Relaxed structures: IrInAs

In IrInAs, every As atom was replaced by P or Bi. Each began in the structure of IrInAs, and the atoms and the lattice relaxed within its symmetry.

IrInAs (F-43m), unstable to distortion according to a learned potential, relaxed in LDA (ABINIT):
{"group": "F-43m", "cell": {"a": 6.11}, "sites": [["As", "4c", 0.25, 0.25, 0.25], ["In", "4d", 0.25, 0.25, 0.75], ["Ir", "4a", 0, 0, 0]]}

IrInAs (F-43m), unstable to distortion according to a learned potential, relaxed in PBE (GPAW):
{"group": "F-43m", "cell": {"a": 6.232}, "sites": [["As", "4c", 0.25, 0.25, 0.25], ["In", "4d", 0.25, 0.25, 0.75], ["Ir", "4a", 0, 0, 0]]}

IrInAs (F-43m), unstable to distortion according to a learned potential, relaxed in TPSS (VASP):
{"group": "F-43m", "cell": {"a": 6.211}, "sites": [["As", "4c", 0.25, 0.25, 0.25], ["In", "4d", 0.25, 0.25, 0.75], ["Ir", "4a", 0, 0, 0]]}

IrInP (F-43m), unstable to distortion according to a learned potential, relaxed in LDA (ABINIT):
{"group": "F-43m", "cell": {"a": 5.994}, "sites": [["In", "4d", 0.25, 0.25, 0.75], ["Ir", "4a", 0, 0, 0], ["P", "4c", 0.25, 0.25, 0.25]]}

IrInP (F-43m), unstable to distortion according to a learned potential, relaxed in PBE (GPAW):
{"group": "F-43m", "cell": {"a": 6.104}, "sites": [["In", "4d", 0.25, 0.25, 0.75], ["Ir", "4a", 0, 0, 0], ["P", "4c", 0.25, 0.25, 0.25]]}

IrInP (F-43m), unstable to distortion according to a learned potential, relaxed in TPSS (VASP):
{"group": "F-43m", "cell": {"a": 6.092}, "sites": [["In", "4d", 0.25, 0.25, 0.75], ["Ir", "4a", 0, 0, 0], ["P", "4c", 0.25, 0.25, 0.25]]}

IrInBi (F-43m), relaxed in PBE (GPAW):
{"group": "F-43m", "cell": {"a": 6.57}, "sites": [["Bi", "4c", 0.25, 0.25, 0.25], ["In", "4d", 0.25, 0.25, 0.75], ["Ir", "4a", 0, 0, 0]]}

IrInBi (F-43m), relaxed in TPSS (VASP):
{"group": "F-43m", "cell": {"a": 6.545}, "sites": [["Bi", "4c", 0.25, 0.25, 0.25], ["In", "4d", 0.25, 0.25, 0.75], ["Ir", "4a", 0, 0, 0]]}

IrInP (F-43m), held on the lattice of IrInAs, relaxed in r2SCAN (VASP):
{"group": "F-43m", "cell": {"a": 6.188}, "sites": [["In", "4d", 0.25, 0.25, 0.75], ["Ir", "4a", 0, 0, 0], ["P", "4c", 0.25, 0.25, 0.25]]}

IrInP (F-43m), held on the lattice of IrInAs, relaxed in LDA (ABINIT):
{"group": "F-43m", "cell": {"a": 6.11}, "sites": [["In", "4d", 0.25, 0.25, 0.75], ["Ir", "4a", 0, 0, 0], ["P", "4c", 0.25, 0.25, 0.25]]}

IrInP (F-43m), held on the lattice of IrInAs, relaxed in PBE (GPAW):
{"group": "F-43m", "cell": {"a": 6.232}, "sites": [["In", "4d", 0.25, 0.25, 0.75], ["Ir", "4a", 0, 0, 0], ["P", "4c", 0.25, 0.25, 0.25]]}

IrInP (F-43m), held on the lattice of IrInAs, relaxed in TPSS (VASP):
{"group": "F-43m", "cell": {"a": 6.211}, "sites": [["In", "4d", 0.25, 0.25, 0.75], ["Ir", "4a", 0, 0, 0], ["P", "4c", 0.25, 0.25, 0.25]]}
